HgNiF4 (P21/c)

The starting structure is that of LiFeF4 (P21/c), with Fe replaced by Ni, and Li replaced by Hg.

Method
VASP relaxed the atoms and the lattice in PBE+U, with PBE PAW potentials (F, Ni_pv, Hg), a 520 eV cutoff, Gaussian smearing of 0.05 eV, U = 6.2 eV on Ni d and 4×5×2 k-points along the computed cell's own vectors. r2SCAN was run once at that geometry, with no U, from the same starting spins. The spins are collinear and spin–orbit coupling is left out, so no moment has an orbital part. An atom's moment is the part within a sphere round it, so the atoms' moments needn't add up to the cell's. In a test, such moments on V to Ni lay typically 0.2 to 0.4 μB from measured ordered moments. In a test, a search of spin orders like the one below ended with antiparallel spins for three in four known antiferromagnets, and with parallel ones for seven in eight ferromagnets.

Computing times, on virtual CPUs of a shared server
Method | k-points | Work | Runs | Total CPU time
PBE+U (VASP) | 4×5×2 | 1 cell of 24 atoms, relaxed | 8 | 11 h
r2SCAN (VASP) | 4×5×2 | 1 cell of 24 atoms, fixed geometry | 1 | 2.6 h
A total includes any relaxation, mostly from another method's geometry, and further runs for band edges, spin states, other properties or references, whose cells and meshes can differ.

The PBE+U formation energy is against the pure elements, each relaxed by the same method but with no U on Ni. It includes the fitted corrections of Wang et al. (2021) that the Materials Project uses: −0.462 eV for each F and −2.541 eV for each Ni. In a test on known compounds, such values lay typically 0.05 eV per atom from measured enthalpies, and over 0.18 in one case of ten. It doesn't show whether the crystal is stable against other compounds.

Structure
The crystal is monoclinic (P21/c). Its 24-atom cell in JSON:
{"lattice_angstrom": [[6.1543, 0.0, -0.1239], [0.0, 5.0901, 0.0], [-1.3416, 0.0, 11.0632]], "species": ["F", "F", "F", "F", "F", "F", "F", "F", "F", "F", "F", "F", "F", "F", "F", "F", "Ni", "Ni", "Ni", "Ni", "Hg", "Hg", "Hg", "Hg"], "fractional": [[0.0731, 0.7752, 0.2145], [0.0731, 0.7248, 0.7145], [0.1391, 0.3349, 0.043], [0.1391, 0.1651, 0.543], [0.3233, 0.6956, 0.4409], [0.3233, 0.8044, 0.9409], [0.3742, 0.1493, 0.3131], [0.3742, 0.3507, 0.8131], [0.6258, 0.6493, 0.1869], [0.6258, 0.8507, 0.6869], [0.6767, 0.1956, 0.0591], [0.6767, 0.3044, 0.5591], [0.8609, 0.8349, 0.457], [0.8609, 0.6651, 0.957], [0.9269, 0.2752, 0.2855], [0.9269, 0.2248, 0.7855], [0.1104, 0.9842, 0.3748], [0.1104, 0.5158, 0.8748], [0.8896, 0.4842, 0.1252], [0.8896, 0.0158, 0.6252], [0.3581, 0.9811, 0.1253], [0.3581, 0.5189, 0.6253], [0.6419, 0.4811, 0.3747], [0.6419, 0.0189, 0.8747]]}

Spin moments in μB, in the same order of atoms:
PBE+U: 0.00 0.00 0.00 0.00 0.02 0.02 0.02 0.02 −0.02 −0.02 −0.02 −0.02 0.00 0.00 0.00 0.00 1.84 1.84 −1.84 −1.84 0.00 0.00 0.00 0.00
r2SCAN: 0.00 0.00 0.00 0.00 0.02 0.02 0.03 0.03 −0.03 −0.03 −0.02 −0.02 0.00 0.00 0.00 0.00 1.76 1.76 −1.76 −1.76 0.00 0.00 0.00 0.00

Results
Net spin moment of the 24-atom cell: PBE+U gives 0.00 μB, r2SCAN gives 0.00 μB
Formation energy: PBE+U gives −1.999 eV/atom
Volume: PBE+U gives 14.41 Å³ per atom

In PBE+U the state given has antiparallel spins that cancel, and a gap at the computed k-points. Its spins started with sizes of 3 μB on Ni. The crystal was first relaxed from a start with parallel spins, and two other patterns of signs were then tried at that geometry. The lower lay 10 meV per atom of Ni below the first state, so it was relaxed in its turn and is the one given. The first had parallel spins, with a net moment of 8.00 μB for this cell. An order that wasn't tried may lie lower. The relaxation kept the symmetry of the atoms and their starting spins. Any distortions of under 0.02 Å were then averaged out.